Relaxed structures: Sc3NiCu2

Films of Sc3NiCu2 with (010) faces were cut to different thicknesses. Each has the bulk's composition, and bare surfaces. Indices refer to the conventional cell of the ordered crystal (Cmmm). On the cubic axes of the simpler crystal in which Ni and Cu aren't told apart, (010) is of the type {110}. The in-plane lattice was held at the bulk's, and all atoms relaxed.

The (010) surface of Sc3NiCu2 (Cmmm), 6.7 Å film, relaxed in r2SCAN:
6
Lattice="3.2151 0 0 0 4.5363 0 0 0 17.5132" pbc="T T F"
Sc 0 0 6.561
Cu 1.608 2.268 6.693
Ni 1.608 0 8.757
Sc 0 2.268 8.757
Cu 1.608 2.268 10.82
Sc 0 0 10.952

The (010) surface of Sc3NiCu2 (Cmmm), 6.7 Å film, relaxed in PBEsol:
6
Lattice="3.1895 0 0 0 4.4992 0 0 0 17.5132" pbc="T T F"
Sc 0 0 6.577
Cu 1.595 2.25 6.703
Ni 1.595 0 8.757
Sc 0 2.25 8.757
Cu 1.595 2.25 10.81
Sc 0 0 10.936

The (010) surface of Sc3NiCu2 (Cmmm), 6.7 Å film, relaxed in r2SCAN+rVV10:
6
Lattice="3.2038 0 0 0 4.5195 0 0 0 17.5132" pbc="T T F"
Sc 0 0 6.555
Cu 1.602 2.26 6.698
Ni 1.602 0 8.757
Sc 0 2.26 8.757
Cu 1.602 2.26 10.815
Sc 0 0 10.959

The (010) surface of Sc3NiCu2 (Cmmm), 13.4 Å film, relaxed in r2SCAN:
12
Lattice="3.2151 0 0 0 4.5363 0 0 0 24.2368" pbc="T T F"
Sc 0 0 6.482
Cu 1.608 2.268 6.691
Ni 1.608 0 8.525
Sc 0 2.268 8.768
Sc 0 0 10.892
Cu 1.608 2.268 11.127
Cu 1.608 0 13.11
Sc 0 2.268 13.345
Sc 0 0 15.469
Ni 1.608 2.268 15.712
Cu 1.608 0 17.545
Sc 0 2.268 17.755

The (010) surface of Sc3NiCu2 (Cmmm), 13.4 Å film, relaxed in PBEsol:
12
Lattice="3.1895 0 0 0 4.4992 0 0 0 24.2368" pbc="T T F"
Sc 0 0 6.507
Cu 1.595 2.25 6.726
Ni 1.595 0 8.528
Sc 0 2.25 8.791
Sc 0 0 10.888
Cu 1.595 2.25 11.161
Cu 1.595 0 13.076
Sc 0 2.25 13.348
Sc 0 0 15.445
Ni 1.595 2.25 15.709
Cu 1.595 0 17.511
Sc 0 2.25 17.73

The (010) surface of Sc3NiCu2 (Cmmm), 13.4 Å film, relaxed in r2SCAN+rVV10:
12
Lattice="3.2038 0 0 0 4.5195 0 0 0 24.2368" pbc="T T F"
Sc 0 0 6.487
Cu 1.602 2.26 6.709
Ni 1.602 0 8.539
Sc 0 2.26 8.781
Sc 0 0 10.895
Cu 1.602 2.26 11.129
Cu 1.602 0 13.108
Sc 0 2.26 13.342
Sc 0 0 15.456
Ni 1.602 2.26 15.698
Cu 1.602 0 17.528
Sc 0 2.26 17.75

The (010) surface of Sc3NiCu2 (Cmmm), 20.2 Å film, relaxed in r2SCAN:
18
Lattice="3.2151 0 0 0 4.5363 0 0 0 30.9604" pbc="T T F"
Sc 0 0 6.475
Cu 1.608 2.268 6.668
Ni 1.608 0 8.541
Sc 0 2.268 8.743
Sc 0 0 10.887
Cu 1.608 2.268 11.039
Cu 1.608 0 13.185
Sc 0 2.268 13.29
Sc 0 0 15.48
Ni 1.608 2.268 15.48
Sc 0 2.268 17.67
Cu 1.608 0 17.775
Cu 1.608 2.268 19.922
Sc 0 0 20.073
Sc 0 2.268 22.217
Ni 1.608 0 22.42
Cu 1.608 2.268 24.292
Sc 0 0 24.486

The (010) surface of Sc3NiCu2 (Cmmm), 20.2 Å film, relaxed in PBEsol:
18
Lattice="3.1895 0 0 0 4.4992 0 0 0 30.9604" pbc="T T F"
Sc 0 0 6.526
Cu 1.595 2.25 6.731
Ni 1.595 0 8.566
Sc 0 2.25 8.794
Sc 0 0 10.908
Cu 1.595 2.25 11.104
Cu 1.595 0 13.169
Sc 0 2.25 13.316
Sc 0 0 15.48
Ni 1.595 2.25 15.48
Sc 0 2.25 17.644
Cu 1.595 0 17.791
Cu 1.595 2.25 19.857
Sc 0 0 20.052
Sc 0 2.25 22.166
Ni 1.595 0 22.394
Cu 1.595 2.25 24.229
Sc 0 0 24.434

The (010) surface of Sc3NiCu2 (Cmmm), 20.2 Å film, relaxed in r2SCAN+rVV10:
18
Lattice="3.2038 0 0 0 4.5195 0 0 0 30.9604" pbc="T T F"
Sc 0 0 6.488
Cu 1.602 2.26 6.696
Ni 1.602 0 8.563
Sc 0 2.26 8.766
Sc 0 0 10.902
Cu 1.602 2.26 11.054
Cu 1.602 0 13.193
Sc 0 2.26 13.296
Sc 0 0 15.48
Ni 1.602 2.26 15.48
Sc 0 2.26 17.664
Cu 1.602 0 17.767
Cu 1.602 2.26 19.907
Sc 0 0 20.059
Sc 0 2.26 22.194
Ni 1.602 0 22.398
Cu 1.602 2.26 24.265
Sc 0 0 24.472
